Relaxed structures: Bi2TiFeO6

In Bi2TiFeO6, every Bi atom was replaced by Sc or La. Each began in the structure of Bi2TiFeO6, and the atoms and the lattice relaxed within its symmetry.

Bi2TiFeO6 (Amm2), spin-polarized, unstable to distortion according to a learned potential, relaxed in r2SCAN (VASP):
{"group": "Amm2", "cell": {"a": 7.244, "b": 6.203, "c": 6.378}, "sites": [["Bi", "4c", 0.2628, 0, 0.446], ["Fe", "2b", 0.5, 0, 0.9897], ["O", "4c", 0.2445, 0, 0.1096], ["O", "4d", 0, 0.2388, 0.8378], ["O", "4e", 0.5, 0.2118, 0.3838], ["Ti", "2a", 0, 0, 0.0013]]}

Sc2TiFeO6 (Amm2), spin-polarized, relaxed in PBE (VASP):
{"group": "Amm2", "cell": {"a": 6.211, "b": 5.872, "c": 9.197}, "sites": [["Fe", "2b", 0.5, 0, 0.9844], ["O", "4c", 0.2375, 0, 0.1309], ["O", "4d", 0, 0.2318, 0.4054], ["O", "4e", 0.5, 0.221, 0.3888], ["Sc", "4c", 0.2546, 0, 0.35], ["Ti", "2a", 0, 0, 0.011]]}

La2TiFeO6 (Amm2), spin-polarized, relaxed in PBE (VASP):
{"group": "Amm2", "cell": {"a": 7.214, "b": 6.206, "c": 9.09}, "sites": [["Fe", "2b", 0.5, 0, 0.0083], ["La", "4c", 0.2574, 0, 0.3584], ["O", "4c", 0.2221, 0, 0.1016], ["O", "4d", 0, 0.25, 0.3918], ["O", "4e", 0.5, 0.2285, 0.4178], ["Ti", "2a", 0, 0, 0.9982]]}
